Monoclinic Ba3Pb3V4S16 from first principles

The starting structure is that of Ba3V2O8 (R-3m), with half of the Ba replaced by Pb and O replaced by S in one ordered arrangement.

Method
PBEsol: plane-wave DFT (GPAW), gave the structure
HSE06: hybrid DFT (VASP), at the PBEsol geometry
PET-OMat-S: machine-learned potential, relaxed for itself

Computing times, on virtual CPUs of a shared server
Method | k-points | One run
PBEsol (GPAW) | 3×3×2 | 6.2 min on 8 CPUs
TPSS (VASP) | 3×3×2 | not given
HSE06 (VASP) | 2×2×1 | not given
PET-OMat-S | n/a | under 1 s on 1 CPU
One run is the wall time to compute the 26-atom cell from scratch, at fixed geometry with those k-points, plus any analysis of its bands, orbitals and charges, which differs between methods.

A machine-learned potential finds that this structure, once disturbed, distorts and gains at least 40 meV per atom. The HSE06 k-mesh misses a band edge, which was reached by a step of 0.23 eV along the PBEsol bands. Spin-orbit coupling is left out of the properties listed below, though the crystal holds Pb. The formation energy's elemental references include the S8 molecule.

Structure
The crystal is monoclinic, C2/m (No. 12), with a = 17.429 Å, b = 6.580 Å, c = 11.753 Å, β = 106.0°. Its sites are S 4i (0.0063, 0, 0.3661), 4i (0.4708, 0, 0.1935), 8j (0.3320, 0.240, 0.3501), 4i (0.8514, 0, 0.0968), 8j (0.1350, 0.239, 0.1381), 4i (0.3432, 0, 0.5994); V 4i (0.1174, 0, 0.7143), 4i (0.5955, 0, 0.2147); Ba 4i (0.1807, 0, 0.3903), 2d (0, 1/2, 1/2); Pb 4i (0.3038, 0, 0.1419), 2a (0, 0, 0).

Properties
Method | Band gap (eV) | Formation energy (eV/atom) | Volume per atom (Å³) | Harmonic-mean electron mass (m_e)
PBEsol | 0.87 | −0.985 | 24.91 | 0.947
HSE06 | 1.68 | n/a | n/a | n/a
PET-OMat-S | n/a | −0.987 | 27.34 | n/a

In PBEsol the gap is indirect; the valence edge is mainly S p; the conduction edge is mainly V d.

Stability
At 0 K, PET-OMat-S finds it unstable, with imaginary vibration at the zone centre (down to 52i cm⁻¹).